Tetragonal OsCoSn4 from first principles

OsCoSn4 was built from FeCoSn4 (I422) by replacing Fe by Os.

GPAW relaxed the cell in PBEsol, with GPAW's PBE PAW data sets, plane waves to 650 eV, Gaussian smearing of 0.1 eV. That geometry also served for the hybrid HSE06 (VASP). A copy was also relaxed with the machine-learned potential PET-OMat-S and r2SCAN (VASP).

Computing times, on virtual CPUs of a shared Intel Xeon server
Method | k-points | One run
PBEsol (GPAW) | 8×8×8 | 2.9 min on 2 CPUs
r2SCAN (VASP) | 8×8×8 | not given
MVS (VASP) | 8×8×8 | not given
HSE06 (VASP) | 6×6×6 | not given
PET-OMat-S | n/a | under 1 s on 1 CPU
PBEsol+DMFT (w2dynamics) | 10×10×10 | not given
One run is the wall time to compute the 6-atom cell from scratch, at fixed geometry with those k-points, plus any analysis of its bands, orbitals and charges, which differs between methods. HSE06 (VASP) takes its exact exchange from every second k-point along each axis. DMFT's k-points and times are for primitive cells, which can have fewer atoms, and one run covers its bands and all the iterations of its loop.

The properties listed below are for a state with no moment on Co. HSE06 tends to make a metal's bands too wide and its moments too large, so a GGA is often nearer to measurement. The density of states is a broadened average over interpolated bands, and can be 20% or more from the value at the Fermi level itself.

The crystal is tetragonal (I422). Its primitive cell in POSCAR format:
OsCoSn4
1.0
-3.1863 3.1863 2.7452
3.1863 -3.1863 2.7452
3.1863 3.1863 -2.7452
Os Co Sn
1 1 4
Direct
0 0 0
0.5 0.5 0
0.0883 0.5883 0.1766
0.5883 0.4117 0.5
0.4117 0.9117 0.8234
0.9117 0.0883 0.5

Property | Method and value
Formation energy (eV/atom) | PBEsol gives −0.046, PET-OMat-S gives 0.021, r2SCAN gives 0.113
Volume per atom (Å³) | PBEsol gives 18.58, PET-OMat-S gives 19.48, r2SCAN gives 18.96
Bulk modulus (GPa) | PET-OMat-S gives 118
Density of states at E_F (states/eV per atom) | PBEsol gives 0.57, HSE06 gives 0.26, r2SCAN gives 0.50

It has no band gap in PBEsol, and the states at the Fermi level are mainly Co d and Os d. It has none in HSE06 either. Dynamical mean-field theory (PBEsol+DMFT in w2dynamics; U = 7.3 eV and J = 0.88 eV on Co d) describes the paramagnet at 600 K. Such results depend on U and J. The paramagnet is a Fermi liquid. It has a mass enhancement of 1.3 and no large unscreened d moment.

At 0 K, PET-OMat-S finds no imaginary vibration in a supercell of 48 atoms.